Relaxed structures: Au14CuIn

One point defect at a time was put into Au14CuIn: Au vacancy (site 1 of 7); Au vacancy (site 4 of 7). The perfect cell has 32 atoms. Its lattice was held, and the atoms relaxed.

Au14CuIn (Amm2), relaxed in r2SCAN (VASP):
{"group": "Amm2", "cell": {"a": 9.47, "b": 5.855, "c": 10.071}, "sites": [["Au", "2b", 0.5, 0, 0.3394], ["Au", "2b", 0.5, 0, 0.8396], ["Au", "4c", 0.2453, 0, 0.1676], ["Au", "4c", 0.2528, 0, 0.6692], ["Au", "4d", 0, 0.248, 0.7464], ["Au", "4e", 0.5, 0.2485, 0.088], ["Au", "8f", 0.243, 0.2459, 0.9205], ["Cu", "2a", 0, 0, 0.9963], ["In", "2a", 0, 0, 0.4983]]}

Au14CuIn (Amm2), relaxed in PBEsol (VASP):
{"group": "Amm2", "cell": {"a": 9.368, "b": 5.788, "c": 9.973}, "sites": [["Au", "2b", 0.5, 0, 0.3381], ["Au", "2b", 0.5, 0, 0.8385], ["Au", "4c", 0.2452, 0, 0.1674], ["Au", "4c", 0.2525, 0, 0.6691], ["Au", "4d", 0, 0.2481, 0.7484], ["Au", "4e", 0.5, 0.2486, 0.0871], ["Au", "8f", 0.2446, 0.2464, 0.92], ["Cu", "2a", 0, 0, 0.9977], ["In", "2a", 0, 0, 0.4997]]}

Au14CuIn (Amm2), relaxed in SG4 (VASP):
{"group": "Amm2", "cell": {"a": 9.36, "b": 5.78, "c": 9.961}, "sites": [["Au", "2b", 0.5, 0, 0.3376], ["Au", "2b", 0.5, 0, 0.838], ["Au", "4c", 0.2453, 0, 0.1674], ["Au", "4c", 0.2523, 0, 0.669], ["Au", "4d", 0, 0.2482, 0.749], ["Au", "4e", 0.5, 0.2487, 0.0867], ["Au", "8f", 0.2449, 0.2466, 0.9199], ["Cu", "2a", 0, 0, 0.9985], ["In", "2a", 0, 0, 0.5001]]}

A neutral Au vacancy (site 1 of 7) in Au14CuIn (Amm2), 32-atom cell, relaxed in r2SCAN (VASP):
{"group": "Pmm2", "cell": {"a": 5.855, "b": 9.47, "c": 10.071}, "sites": [["Au", "1b", 0, 0.5, 0.3374], ["Au", "1d", 0.5, 0.5, 0.3388], ["Au", "1d", 0.5, 0.5, 0.8362], ["Au", "2e", 0.2466, 0, 0.7516], ["Au", "2e", 0.2517, 0, 0.2476], ["Au", "2f", 0.2448, 0.5, 0.0797], ["Au", "2f", 0.2478, 0.5, 0.591], ["Au", "2g", 0, 0.2464, 0.1653], ["Au", "2g", 0, 0.259, 0.6741], ["Au", "2h", 0.5, 0.2458, 0.6682], ["Au", "2h", 0.5, 0.2545, 0.168], ["Au", "4i", 0.2436, 0.2506, 0.9185], ["Au", "4i", 0.2531, 0.2435, 0.4209], ["Cu", "1a", 0, 0, 0.9964], ["Cu", "1c", 0.5, 0, 0.4998], ["In", "1a", 0, 0, 0.5021], ["In", "1c", 0.5, 0, 0.9996]]}

A neutral Au vacancy (site 1 of 7) in Au14CuIn (Amm2), 32-atom cell, relaxed in PBEsol (VASP):
{"group": "Pmm2", "cell": {"a": 5.788, "b": 9.368, "c": 9.973}, "sites": [["Au", "1b", 0, 0.5, 0.3365], ["Au", "1d", 0.5, 0.5, 0.3377], ["Au", "1d", 0.5, 0.5, 0.8357], ["Au", "2e", 0.2467, 0, 0.7527], ["Au", "2e", 0.2518, 0, 0.2496], ["Au", "2f", 0.2457, 0.5, 0.0803], ["Au", "2f", 0.2484, 0.5, 0.59], ["Au", "2g", 0, 0.246, 0.1652], ["Au", "2g", 0, 0.2584, 0.6734], ["Au", "2h", 0.5, 0.2457, 0.668], ["Au", "2h", 0.5, 0.2537, 0.168], ["Au", "4i", 0.2439, 0.2517, 0.918], ["Au", "4i", 0.2527, 0.2451, 0.4204], ["Cu", "1a", 0, 0, 0.9975], ["Cu", "1c", 0.5, 0, 0.5006], ["In", "1a", 0, 0, 0.503], ["In", "1c", 0.5, 0, 0.0003]]}

A neutral Au vacancy (site 1 of 7) in Au14CuIn (Amm2), 32-atom cell, relaxed in SG4 (VASP):
{"group": "Pmm2", "cell": {"a": 5.78, "b": 9.36, "c": 9.961}, "sites": [["Au", "1b", 0, 0.5, 0.3362], ["Au", "1d", 0.5, 0.5, 0.3373], ["Au", "1d", 0.5, 0.5, 0.8356], ["Au", "2e", 0.2469, 0, 0.7526], ["Au", "2e", 0.2517, 0, 0.25], ["Au", "2f", 0.2458, 0.5, 0.0801], ["Au", "2f", 0.2484, 0.5, 0.5898], ["Au", "2g", 0, 0.2461, 0.1653], ["Au", "2g", 0, 0.258, 0.6733], ["Au", "2h", 0.5, 0.2458, 0.668], ["Au", "2h", 0.5, 0.2535, 0.168], ["Au", "4i", 0.2441, 0.2515, 0.918], ["Au", "4i", 0.2526, 0.2455, 0.4204], ["Cu", "1a", 0, 0, 0.9979], ["Cu", "1c", 0.5, 0, 0.5006], ["In", "1a", 0, 0, 0.5031], ["In", "1c", 0.5, 0, 0.0005]]}

A neutral Au vacancy (site 4 of 7) in Au14CuIn (Amm2), 32-atom cell, relaxed in r2SCAN (VASP):
31
Lattice="0 -5.8553 0 9.4698 0 0 0 0 10.0714" pbc="T T T"
Au 4.727 -4.404 0.877
Au 4.727 -1.452 0.877
Au 2.4 -2.928 1.692
Au 7.071 -2.928 1.714
Au 2.325 0 1.66
Au 7.174 0 1.677
Au 0.03 -4.377 2.504
Au 0.03 -1.478 2.504
Au 4.731 -2.928 3.441
Au 4.748 0 3.43
Au 7.199 -4.376 4.24
Au 7.199 -1.48 4.24
Au 2.317 -4.391 4.28
Au 2.317 -1.464 4.28
Cu 0.024 -2.928 5.062
In 0.08 0 5.096
Au 4.659 -4.405 5.935
Au 4.659 -1.45 5.935
Au 2.305 -2.928 6.716
Au 7.138 -2.928 6.718
Au 7.043 0 6.735
Au 0.026 -4.421 7.522
Au 0.026 -1.434 7.522
Au 4.708 -2.928 8.433
Au 4.664 0 8.414
Au 2.297 -4.439 9.194
Au 2.297 -1.416 9.194
Au 7.152 -4.409 9.261
Au 7.152 -1.446 9.261
Cu 0.011 0 9.99
In 0.01 -2.928 10.061

A neutral Au vacancy (site 4 of 7) in Au14CuIn (Amm2), 32-atom cell, relaxed in PBEsol (VASP):
31
Lattice="0 -5.7884 0 9.3677 0 0 0 0 9.9728" pbc="T T T"
In 0.009 -2.894 0.003
Au 4.675 -4.352 0.856
Au 4.675 -1.436 0.856
Au 2.298 0 1.645
Au 2.37 -2.894 1.675
Au 7.001 -2.894 1.696
Au 7.091 0 1.664
Au 0.024 -4.33 2.503
Au 0.024 -1.459 2.503
Au 4.684 -2.894 3.387
Au 4.697 0 3.379
Au 2.308 -4.338 4.224
Au 7.102 -4.329 4.198
Au 2.308 -1.45 4.224
Au 7.102 -1.46 4.198
Cu 0.018 -2.894 5.013
In 0.088 0 5.061
Au 4.619 -4.351 5.863
Au 4.619 -1.437 5.863
Au 2.28 -2.894 6.647
Au 7.06 -2.894 6.654
Au 6.98 0 6.672
Au 0.021 -4.364 7.468
Au 0.021 -1.424 7.468
Au 4.66 -2.894 8.337
Au 4.616 0 8.318
Au 2.285 -4.383 9.106
Au 2.285 -1.405 9.106
Au 7.059 -4.359 9.169
Au 7.059 -1.43 9.169
Cu 0.007 0 9.919

A neutral Au vacancy (site 4 of 7) in Au14CuIn (Amm2), 32-atom cell, relaxed in SG4 (VASP):
31
Lattice="0 -5.7797 0 9.3597 0 0 0 0 9.9608" pbc="T T T"
In 0.01 -2.89 -0.001
Au 4.672 -4.345 0.858
Au 4.672 -1.435 0.858
Au 2.299 0 1.645
Au 2.367 -2.89 1.674
Au 6.996 -2.89 1.692
Au 7.08 0 1.663
Au 0.022 -4.324 2.495
Au 0.022 -1.456 2.495
Au 4.677 -2.89 3.385
Au 4.689 0 3.378
Au 2.304 -4.332 4.221
Au 7.09 -4.322 4.191
Au 7.09 -1.458 4.191
Au 2.304 -1.448 4.221
Cu 0.015 -2.89 5.002
In 0.08 0 5.047
Au 4.615 -4.345 5.86
Au 4.615 -1.435 5.86
Au 2.282 -2.89 6.641
Au 7.054 -2.89 6.645
Au 6.977 0 6.663
Au 0.025 -4.358 7.455
Au 0.025 -1.422 7.455
Au 4.661 -2.89 8.331
Au 4.619 0 8.314
Au 2.286 -4.376 9.096
Au 2.286 -1.404 9.096
Au 7.056 -4.352 9.156
Au 7.056 -1.428 9.156
Cu 0.008 0 9.912
